Computed properties of MgVN2 (P63/mmc)

This crystal was derived from MgMoN2 (P63/mmc) by replacing Mo by V.

The geometry is from r2SCAN (VASP, 520 eV cutoff) under symmetry constraints. Values from PBEsol (Quantum ESPRESSO) and the machine-learned potential PET-OMat-S follow a separate relaxation.

Computing times, on virtual CPUs of a shared Intel Xeon server
Method | k-points | One run
r2SCAN (VASP) | 14×14×3 | not given
r2SCAN (GPAW) | 14×14×3 | 2.5 min on 8 CPUs
PBEsol (Quantum ESPRESSO) | 14×14×3 | not given
r2SCAN+SOC (VASP) | 14×14×3 | not given
OFR2 (VASP) | 14×14×3 | not given
MS2 (VASP) | 14×14×3 | not given
HSE06 (VASP) | 14×14×4 | not given
RPA@PBEsol (VASP) | n/a | not given
PET-OMat-S | n/a | under 1 s on 1 CPU
PBEsol+DMFT (w2dynamics) | 22×22×6 | not given
One run is the wall time to compute the 8-atom cell from scratch, at fixed geometry with those k-points, plus any analysis of its bands, orbitals and charges, which differs between methods. HSE06 (VASP) takes its exact exchange from every second k-point along each axis. The RPA's time for a cell covers about twenty starts of its program, on the primitive cell and several k-meshes, which count as one run. DMFT's k-points and times are for primitive cells, which can have fewer atoms, and one run covers its bands and all the iterations of its loop.

r2SCAN tends to overstate a metal's moments. Bulk MgVN2 was computed with parallel spins. At its relaxed geometry under PBEsol, the lower of two antiparallel starts ends within 15 meV per magnetic atom, so the true order is left open. That test may not hold for r2SCAN, which finds much larger moments.

Property | Method and value
Formation energy (eV/atom) | r2SCAN gives −1.205, PBEsol gives −1.106, PET-OMat-S gives −0.997
Spin moment per atom (μB) | r2SCAN gives 0.23, PBEsol gives 0.16
Volume per atom (Å³) | r2SCAN gives 9.10, PBEsol gives 8.97, PET-OMat-S gives 9.23
Bulk modulus (GPa) | PET-OMat-S gives 217

It has no band gap in r2SCAN, and the states at the Fermi level are mainly V d. Dynamical mean-field theory (PBEsol+DMFT in w2dynamics; U = 5.8 eV and J = 0.64 eV on V d; a static U of 6 eV on N p) describes the paramagnet at 600 K. Such results depend on U and J, and some true Mott insulators stay metals. The paramagnet is a metal whose quasiparticles are damped, so its mass enhancement is rough. It has a mass enhancement of 1.6 and no large unscreened d moment.

At 0 K, PET-OMat-S finds no imaginary vibration in a supercell of 32 atoms. The RPA's numerical error is about 5 meV per atom in a crystal with a clear gap and 15 in one without (40 in a magnetic metal), or at times three times that, so it doesn't resolve smaller differences. In RPA@PBEsol (VASP), at the r2SCAN geometry and so with some strain energy, this crystal's formation energy from the elements is −0.963 eV/atom.

The crystal is hexagonal (P63/mmc). Its primitive cell in extended XYZ format, in Å:
8
Lattice="2.865 0 0 -1.4325 2.4811 0 0 0 10.2417" pbc="T T T"
N 0 1.654 6.475
N 1.432 0.827 3.767
N 1.432 0.827 1.354
N 0 1.654 8.888
Mg 0 0 0
Mg 0 0 5.121
V 0 1.654 2.56
V 1.432 0.827 7.681